Relaxed structures: Sr3HfAl2O9

The amount of Ga in Sr3HfAl2O9 was varied, by putting it in place of one Al atom in cells of 45 and 30 atoms. In each cell the atoms and the lattice relaxed.

Sr3HfAl2O9 (P-3m1), relaxed in PBEsol:
{"group": "P-3m1", "cell": {"a": 5.496, "c": 6.769}, "sites": [["Al", "2d", "1/3", "2/3", 0.8408], ["Hf", "1b", 0, 0, 0.5], ["O", "3e", 0, 0.5, 0], ["O", "6i", 0.1735, 0.3469, 0.678], ["Sr", "1a", 0, 0, 0], ["Sr", "2d", "1/3", "2/3", 0.3214]]}

Sr3HfAl2O9 (P-3m1), relaxed in HSE06:
{"group": "P-3m1", "cell": {"a": 5.508, "c": 6.783}, "sites": [["Al", "2d", "1/3", "2/3", 0.8392], ["Hf", "1b", 0, 0, 0.5], ["O", "3e", 0, 0.5, 0], ["O", "6i", 0.1734, 0.3468, 0.6783], ["Sr", "1a", 0, 0, 0], ["Sr", "2d", "1/3", "2/3", 0.3202]]}

Ga substituting for Al in Sr3HfAl2O9 (P-3m1), 16.7% Ga, relaxed in r2SCAN:
{"group": "R3", "cell": {"a": 9.576, "c": 20.412}, "sites": [["Al", "3a", 0, 0, 0.0536], ["Al", "3a", 0, 0, 0.7199], ["Al", "9b", 0.0005, 0.3356, 0.2795], ["Ga", "3a", 0, 0, 0.3862], ["Hf", "9b", 0.0021, 0.6687, 0.8338], ["O", "9b", 0.0007, 0.8363, 0.4419], ["O", "9b", 0.0011, 0.8412, 0.7739], ["O", "9b", 0.0014, 0.1665, 0.6664], ["O", "9b", 0.0015, 0.4922, 0.5592], ["O", "9b", 0.1599, 0.1585, 0.1076], ["O", "9b", 0.1602, 0.334, 0.2258], ["O", "9b", 0.1613, 0.4946, 0.9987], ["O", "9b", 0.1616, 0.3342, 0.5597], ["O", "9b", 0.1666, 0.0014, 0.0001], ["Sr", "3a", 0, 0, 0.2265], ["Sr", "3a", 0, 0, 0.5585], ["Sr", "3a", 0, 0, 0.893], ["Sr", "9b", 0, 0.3321, 0.4404], ["Sr", "9b", 0, 0.6673, 0.3337]]}

Ga substituting for Al in Sr3HfAl2O9 (P-3m1), 16.7% Ga, relaxed in PBEsol:
{"group": "R3", "cell": {"a": 9.552, "c": 20.366}, "sites": [["Al", "3a", 0, 0, 0.3864], ["Al", "3a", 0, 0, 0.7201], ["Al", "9b", 0.0006, 0.3359, 0.9463], ["Ga", "3a", 0, 0, 0.0528], ["Hf", "9b", 0.0024, 0.6689, 0.5005], ["O", "9b", 0.0007, 0.8362, 0.1086], ["O", "9b", 0.0011, 0.8411, 0.4406], ["O", "9b", 0.0014, 0.1664, 0.3331], ["O", "9b", 0.0015, 0.4922, 0.2259], ["O", "9b", 0.16, 0.1586, 0.7743], ["O", "9b", 0.1603, 0.334, 0.8924], ["O", "9b", 0.1613, 0.4945, 0.6654], ["O", "9b", 0.1619, 0.3342, 0.2263], ["O", "9b", 0.1666, 0.0015, 0.6668], ["Sr", "3a", 0, 0, 0.2254], ["Sr", "3a", 0, 0, 0.5598], ["Sr", "3a", 0, 0, 0.8935], ["Sr", "9b", 0, 0.3321, 0.1068], ["Sr", "9b", 0.0001, 0.6674, 0.0003]]}

Ga substituting for Al in Sr3HfAl2O9 (P-3m1), 16.7% Ga, relaxed in HSE06:
{"group": "R3", "cell": {"a": 9.573, "c": 20.407}, "sites": [["Al", "3a", 0, 0, 0.0541], ["Al", "3a", 0, 0, 0.7201], ["Al", "9b", 0.0006, 0.3355, 0.2792], ["Ga", "3a", 0, 0, 0.3866], ["Hf", "9b", 0.0002, 0.6646, 0.5004], ["O", "9b", 0.0009, 0.836, 0.4418], ["O", "9b", 0.0015, 0.8413, 0.7737], ["O", "9b", 0.0017, 0.1665, 0.6663], ["O", "9b", 0.002, 0.4924, 0.5594], ["O", "9b", 0.1603, 0.1583, 0.1076], ["O", "9b", 0.1605, 0.3341, 0.2258], ["O", "9b", 0.161, 0.4943, 0.9987], ["O", "9b", 0.162, 0.3344, 0.5597], ["O", "9b", 0.1666, 0.0018, 0.0002], ["Sr", "3a", 0, 0, 0.2274], ["Sr", "3a", 0, 0, 0.5586], ["Sr", "3a", 0, 0, 0.8939], ["Sr", "9b", 0.0003, 0.6684, 0.3337], ["Sr", "9b", 0.0017, 0.3348, 0.1064]]}

Ga substituting for Al in Sr3HfAl2O9 (P-3m1), 25% Ga, relaxed in r2SCAN:
30
Lattice="5.5353 0 0 -2.7677 4.7937 0 0 0 13.6389" pbc="T T T"
Al 2.768 1.598 1.073
O 1.441 0.832 2.16
O 4.094 0.832 2.16
O 2.768 3.129 2.16
Sr 0 3.196 2.189
Hf 0 0 3.367
O 0 1.634 4.582
Sr 2.768 1.598 4.643
O -1.353 3.977 4.582
O 1.353 3.977 4.582
Ga 0 3.196 5.733
Sr 0 0 6.811
O 2.768 0.036 6.863
O 1.415 2.379 6.863
O 4.121 2.379 6.863
Al 2.768 1.598 7.958
Sr 0 3.196 9.021
O 1.442 0.832 9.051
O 4.094 0.832 9.051
O 2.768 3.129 9.051
Hf 0 0 10.242
Sr 2.768 1.598 11.442
O 0 1.664 11.453
O -1.327 3.962 11.453
O 1.327 3.962 11.453
Al 0 3.196 12.546
Sr 0 0 13.627
O 2.768 0 13.627
O -1.384 2.397 13.627
O 1.384 2.397 13.627

Ga substituting for Al in Sr3HfAl2O9 (P-3m1), 25% Ga, relaxed in PBEsol:
30
Lattice="5.5207 0 0 -2.7604 4.7811 0 0 0 13.6111" pbc="T T T"
Al 2.76 1.594 1.066
O 1.436 0.829 2.154
O 4.084 0.829 2.154
O 2.76 3.123 2.154
Sr 0 3.187 2.179
Hf 0 0 3.357
O 0 1.628 4.572
Sr 2.76 1.594 4.641
O -1.35 3.967 4.572
O 1.35 3.967 4.572
Ga 0 3.187 5.723
Sr 0 0 6.796
O 2.76 0.036 6.849
O 1.411 2.372 6.849
O 4.109 2.372 6.849
Al 2.76 1.594 7.943
O 1.437 0.83 9.034
O 4.084 0.83 9.034
O 2.76 3.122 9.034
Sr 0 3.187 8.998
Hf 0 0 10.223
Sr 2.76 1.594 11.423
O 0 1.658 11.43
O -1.324 3.952 11.43
O 1.324 3.952 11.43
Al 0 3.187 12.524
Sr 0 0 13.599
O 2.76 0 13.599
O -1.38 2.391 13.599
O 1.38 2.391 13.599

Ga substituting for Al in Sr3HfAl2O9 (P-3m1), 25% Ga, relaxed in HSE06:
30
Lattice="5.5336 0 0 -2.7668 4.7923 0 0 0 13.6378" pbc="T T T"
Al 2.767 1.597 1.08
O 1.439 0.831 2.155
O 4.094 0.831 2.155
O 2.767 3.13 2.155
Sr 0 3.195 2.183
Hf 0 0 3.37
O 0 1.631 4.581
O -1.354 3.977 4.581
O 1.354 3.977 4.581
Sr 2.767 1.597 4.662
Ga 0 3.195 5.724
Sr 0 0 6.808
O 2.767 0.036 6.864
O 1.414 2.378 6.864
O 4.119 2.378 6.864
Al 2.767 1.597 7.962
Sr 0 3.195 9.003
O 1.44 0.832 9.052
O 4.093 0.832 9.052
O 2.767 3.129 9.052
Hf 0 0 10.241
Sr 2.767 1.597 11.448
O 0 1.662 11.455
O -1.328 3.961 11.455
O 1.328 3.961 11.455
Al 0 3.195 12.538
Sr 0 0 13.626
O -1.383 2.396 13.626
O 1.383 2.396 13.626
O 0 4.792 13.626
